Relaxed structures: Nb2WMoS8

A uniaxial stress strained Nb2WMoS8 along [100]. Positive strain is tensile. Indices refer to the conventional cell of the ordered crystal (Pmm2). The atoms and the rest of the lattice relaxed, so that the only stress is the imposed one.

Nb2WMoS8 (Pmm2), +1% uniaxial strain along [100], relaxed in PBE+D3(BJ):
{"group": "Pmm2", "cell": {"a": 3.265, "b": 11.928, "c": 5.599}, "sites": [["Mo", "1c", 0.5, 0, 0.1642], ["Nb", "1a", 0, 0, 0.6697], ["Nb", "1b", 0, 0.5, 0.3292], ["S", "2g", 0, 0.1287, 0.3272], ["S", "2g", 0, 0.371, 0.6728], ["S", "2h", 0.5, 0.1311, 0.8372], ["S", "2h", 0.5, 0.3682, 0.1627], ["W", "1d", 0.5, 0.5, 0.8371]]}

Nb2WMoS8 (Pmm2), +2% uniaxial strain along [100], relaxed in PBE+D3(BJ):
{"group": "Pmm2", "cell": {"a": 3.298, "b": 11.912, "c": 5.586}, "sites": [["Mo", "1c", 0.5, 0, 0.164], ["Nb", "1a", 0, 0, 0.6695], ["Nb", "1b", 0, 0.5, 0.3295], ["S", "2g", 0, 0.1286, 0.3261], ["S", "2g", 0, 0.3712, 0.6739], ["S", "2h", 0.5, 0.1308, 0.8361], ["S", "2h", 0.5, 0.3685, 0.1637], ["W", "1d", 0.5, 0.5, 0.8373]]}

Nb2WMoS8 (Pmm2), +3% uniaxial strain along [100], relaxed in PBE+D3(BJ):
{"group": "Pmm2", "cell": {"a": 3.33, "b": 11.894, "c": 5.572}, "sites": [["Mo", "1c", 0.5, 0, 0.1633], ["Nb", "1a", 0, 0, 0.6688], ["Nb", "1b", 0, 0.5, 0.3303], ["S", "2g", 0, 0.1284, 0.3244], ["S", "2g", 0, 0.3714, 0.6757], ["S", "2h", 0.5, 0.1306, 0.8346], ["S", "2h", 0.5, 0.3687, 0.1652], ["W", "1d", 0.5, 0.5, 0.838]]}

Nb2WMoS8 (Pmm2), +3% uniaxial strain along [100], other dimensions held, relaxed in PBE+D3(BJ):
{"group": "Pmm2", "cell": {"a": 3.33, "b": 11.943, "c": 5.611}, "sites": [["Mo", "1c", 0.5, 0, 0.1636], ["Nb", "1a", 0, 0, 0.6692], ["Nb", "1b", 0, 0.5, 0.3299], ["S", "2g", 0, 0.1276, 0.3253], ["S", "2g", 0, 0.3722, 0.6749], ["S", "2h", 0.5, 0.1299, 0.8356], ["S", "2h", 0.5, 0.3695, 0.1641], ["W", "1d", 0.5, 0.5, 0.8376]]}
